Relaxed structures: Ag

Superlattices of Ag and Pd were built with (0001) interfaces. Each has n planes of Ag and then n of Pd, and n was varied. Each stands free: its atoms and lattice relaxed, so the two kinds of layer share one in-plane lattice. The two pure crystals are given unstrained, in the same structure.

AgPd (P3m1), 2 + 2 superlattice, relaxed in PBE (Quantum ESPRESSO):
{"group": "P3m1", "cell": {"a": 2.848, "c": 9.38}, "sites": [["Ag", "1a", 0, 0, 0.495], ["Ag", "1c", "2/3", "1/3", 0.755], ["Pd", "1a", 0, 0, 0.0033], ["Pd", "1b", "1/3", "2/3", 0.2467]]}

AgPd (P3m1), 4 + 4 superlattice, relaxed in PBE (Quantum ESPRESSO):
{"group": "P3m1", "cell": {"a": 2.851, "c": 18.774}, "sites": [["Ag", "1a", 0, 0, 0.4917], ["Ag", "1a", 0, 0, 0.7531], ["Ag", "1b", "1/3", "2/3", 0.6218], ["Ag", "1c", "2/3", "1/3", 0.8834], ["Pd", "1a", 0, 0, 0.0074], ["Pd", "1a", 0, 0, 0.2474], ["Pd", "1b", "1/3", "2/3", 0.1277], ["Pd", "1c", "2/3", "1/3", 0.3675]]}
